Relaxed structures: Co6Cu

Biaxial strain was applied to Co6Cu in the (0001) plane. Positive strain is tensile. Indices refer to the conventional cell of the ordered crystal (R-3m). On the cubic axes of the simpler crystal in which Co and Cu aren't told apart, (0001) is of the type {111}. The atoms and the rest of the lattice relaxed, so that the only stress is the imposed one.

Co6Cu (R-3m), -2% biaxial strain in the (0001) plane, spin-polarized, relaxed in PBEsol:
{"group": "R-3m", "cell": {"a": 2.406, "c": 42.84}, "sites": [["Co", "6c", 0, 0, 0.1433], ["Co", "6c", 0, 0, 0.2839], ["Co", "6c", 0, 0, 0.4289], ["Cu", "3a", 0, 0, 0]]}

Co6Cu (R-3m), -1% biaxial strain in the (0001) plane, spin-polarized, relaxed in PBEsol:
{"group": "R-3m", "cell": {"a": 2.431, "c": 42.603}, "sites": [["Co", "6c", 0, 0, 0.1433], ["Co", "6c", 0, 0, 0.2839], ["Co", "6c", 0, 0, 0.4289], ["Cu", "3a", 0, 0, 0]]}

Co6Cu (R-3m), +1% biaxial strain in the (0001) plane, spin-polarized, relaxed in PBEsol:
{"group": "R-3m", "cell": {"a": 2.48, "c": 42.137}, "sites": [["Co", "6c", 0, 0, 0.1433], ["Co", "6c", 0, 0, 0.2839], ["Co", "6c", 0, 0, 0.4289], ["Cu", "3a", 0, 0, 0]]}

Co6Cu (R-3m), +2% biaxial strain in the (0001) plane, spin-polarized, relaxed in PBEsol:
{"group": "R-3m", "cell": {"a": 2.504, "c": 41.901}, "sites": [["Co", "6c", 0, 0, 0.1433], ["Co", "6c", 0, 0, 0.2839], ["Co", "6c", 0, 0, 0.4289], ["Cu", "3a", 0, 0, 0]]}

Co6Cu (R-3m), +2% biaxial strain in the (0001) plane, other dimensions held, spin-polarized, relaxed in PBEsol:
{"group": "R-3m", "cell": {"a": 2.504, "c": 42.37}, "sites": [["Co", "6c", 0, 0, 0.1433], ["Co", "6c", 0, 0, 0.2838], ["Co", "6c", 0, 0, 0.4289], ["Cu", "3a", 0, 0, 0]]}
